Trigonal Ta2RuN3 from first principles

This crystal was built from Ta2NbN3 (P3; itself made from TaN by substitution) by replacing Nb by Ru.

r2SCAN: meta-GGA DFT (VASP), gave the structure
PBEsol: plane-wave DFT (Quantum ESPRESSO), relaxed for itself
MACE-MPA-0: machine-learned potential, relaxed for itself

Computing times, on virtual CPUs of a shared server
Method | k-points | One run
r2SCAN (VASP) | 7×7×6 | not given
r2SCAN (GPAW) | 7×7×6 | 10 min on 8 CPUs
PBEsol (Quantum ESPRESSO) | 7×7×6 | not given
MACE-MPA-0 | n/a | 1 s on 1 CPU
One run is the wall time to compute the 12-atom cell from scratch, at fixed geometry with those k-points, plus any analysis of its bands, orbitals and charges, which differs between methods.

A machine-learned potential finds that this structure, once disturbed, distorts and gains at least 60 meV per atom. The density of states is a broadened average over interpolated bands, and can be 20% or more from the value at the Fermi level itself.

Formation energy (eV/atom): r2SCAN gives −0.722, PBEsol gives −0.746, MACE-MPA-0 gives −0.629
Volume per atom (Å³): r2SCAN gives 11.30, PBEsol gives 11.05, MACE-MPA-0 gives 11.00
Density of states within 0.4 eV of E_F (states/eV per atom): r2SCAN gives 0.33, PBEsol gives 0.38

It has no band gap in r2SCAN, and the states at the Fermi level are mainly Ru d and Ta d.

At 0 K, MACE-MPA-0 finds it unstable against strain.

The crystal is trigonal (P3). Its primitive cell in fractional coordinates:
a, b, c = 5.183, 5.183, 5.83 Å; α, β, γ = 90°, 90°, 120°
N 0.3797 0.9946 0.0066
N 0.6149 0.6203 0.0066
N 0.0054 0.3851 0.0066
N 0.3843 0.9934 0.5012
N 0.6091 0.6157 0.5012
N 0.0066 0.3909 0.5012
Ru 0 0 0.9108
Ru 0.6667 0.3333 0.2746
Ta 0.3333 0.6667 0.2532
Ta 0 0 0.5043
Ta 0.3333 0.6667 0.7638
Ta 0.6667 0.3333 0.7699